Computed properties of SrPb2Te2Se (C2)

SrPb2Te2Se was modelled from SrSn2Te3 (Immm) by replacing Sn by Pb, then replacing 33.3% of the Te by Se in an ordered pattern.

Method
Structure relaxed by HSE06 in the program VASP. Also run on that structure: mBEEF (VASP). Relaxed separately: r2SCAN (VASP) and the machine-learned potential PET-OMat-S.

Computing times, on virtual CPUs of a shared Intel Xeon server
Method | k-points | One run
HSE06 (VASP) | 2×2×2 | not given
r2SCAN (VASP) | 4×3×4 | not given
mBEEF (VASP) | 4×3×4 | not given
GLLB-SC (GPAW) | 4×3×4 | 7 min on 2 CPUs
HSE12s (VASP) | 2×2×2 | not given
PET-OMat-S | n/a | under 1 s on 1 CPU
One run is the wall time to compute the 12-atom cell from scratch, at fixed geometry with those k-points, plus any analysis of its bands, orbitals and charges, which differs between methods. Semilocal runs correct the energies, forces and stresses of HSE06 (VASP) for a coarse k-mesh, and a single run's time leaves them out.

Spin-orbit coupling is left out of the properties listed below, though the crystal holds Pb and Te. mBEEF is a meta-GGA that was fitted to molecules, solids and adsorption together. mBEEF typically makes a semiconductor's gap 0.5 eV too narrow. The HSE06 k-mesh is coarse, which can put its gap about 0.05 eV off.

Structure
The crystal is monoclinic, C2 (No. 5), with a = 7.907 Å, b = 13.748 Å, c = 7.893 Å, β = 109.2°. Its sites are Sr 4c (0.269, 0.2561, 0.249); Pb 4c (0.251, 0.5847, 0.249), 4c (0.238, 0.9128, 0.252); Te 2b (0, 0.2504, 1/2), 2a (0, 0.4199, 0), 2b (0, 0.5754, 1/2), 2a (0, 0.0832, 0); Se 2a (0, 0.7449, 0), 2b (0, 0.9189, 1/2). Sr has 2 Se at 3.10 to 3.14 and 4 Te at 3.27 to 3.36 Å.

Properties
Property | HSE06 | r2SCAN | PET-OMat-S | mBEEF
Band gap (eV) | 1.66 | 1.49 | n/a | 1.40
Formation energy (eV/atom) | −1.006 | −1.072 | −0.909 | n/a
Volume per atom (Å³) | 33.76 | 34.00 | 34.43 | n/a
Harmonic-mean electron mass (m_e) | 0.204 | 0.210 | n/a | 0.197
Harmonic-mean hole mass (m_e) | 0.25 | n/a | n/a | 0.23

In HSE06 the conduction edge is mainly Pb p. GLLB-SC in the program GPAW disagrees on the band gap, giving 2.12 eV.

Stability
At 0 K, PET-OMat-S finds a vibration that is very soft or unstable. Its HSE06 energy of mixing from SrPb2Te3 and SrPb2Se3 in the Immm structure is +15 meV/atom.